Crystal record: SrNiPtZn2 (Cmcm)

SrNiPtZn2 was built from SrAu2Zn2 (I4/mmm) by replacing 50% of the Au by Ni in an ordered pattern, then replacing Au by Pt.

How was it computed?
We optimised the atoms and lattice with plane-wave r2SCAN, keeping the symmetry. For comparison we relaxed it with the hybrid HSE06 and PBEsol.

Computing times, on virtual CPUs of a shared AMD EPYC server
Method | k-points | One run
r2SCAN | 6×5×6 | 76 s on 1 CPU
PBEsol | 6×5×6 | 50 s on 1 CPU
r2SCAN+rVV10 | 6×5×6 | 52 s on 1 CPU
HSE06 | 6×5×6 | 96 s on 6 CPUs
One run is the wall time to compute the 10-atom cell from scratch, at fixed geometry with those k-points, plus any analysis of its bands, orbitals and charges, which differs between methods.

The properties listed below are for a state with no moment on Ni. HSE06 tends to make a metal's bands too wide and its moments too large, so a GGA is often nearer to measurement. The density of states is a broadened average over interpolated bands, and can be 20% or more from the value at the Fermi level itself.

Where are the atoms?
The crystal is orthorhombic (Cmcm). Its primitive cell in fractional coordinates:
a, b, c = 5.959, 5.939, 6.014 Å; α, β, γ = 90°, 119.7°, 90°
Zn 0.0162 0.75 0.5
Zn 0.4838 0.25 0.5
Zn 0.4838 0.75 0.5
Zn 0.0162 0.25 0.5
Sr 0.9963 0 0.9926
Sr 0.5037 0.5 0.0074
Ni 0.12 0.5 0.2399
Ni 0.38 0 0.7601
Pt 0.6159 0 0.2319
Pt 0.8841 0.5 0.7681

What is known of its stability?
At 0 K, r2SCAN finds no imaginary vibration at the zone centre.

What does the calculation predict?
Property | r2SCAN | HSE06 | PBEsol
Formation energy (eV/atom) | −0.459 | −0.446 | −0.398
Volume per atom (Å³) | 18.49 | 18.88 | 18.10
Bulk modulus (GPa) | n/a | n/a | 94
Density of states at E_F (states/eV per atom) | 0.33 | 0.23 | 0.36
Shear modulus (GPa) | n/a | n/a | 31
Debye temperature from elasticity (K) | n/a | n/a | 240

It has no band gap in r2SCAN. It has none in HSE06 either. With 8×7×8 k-points in place of 6×5×6, r2SCAN gives a density of states at E_F of 0.41 states/eV per atom.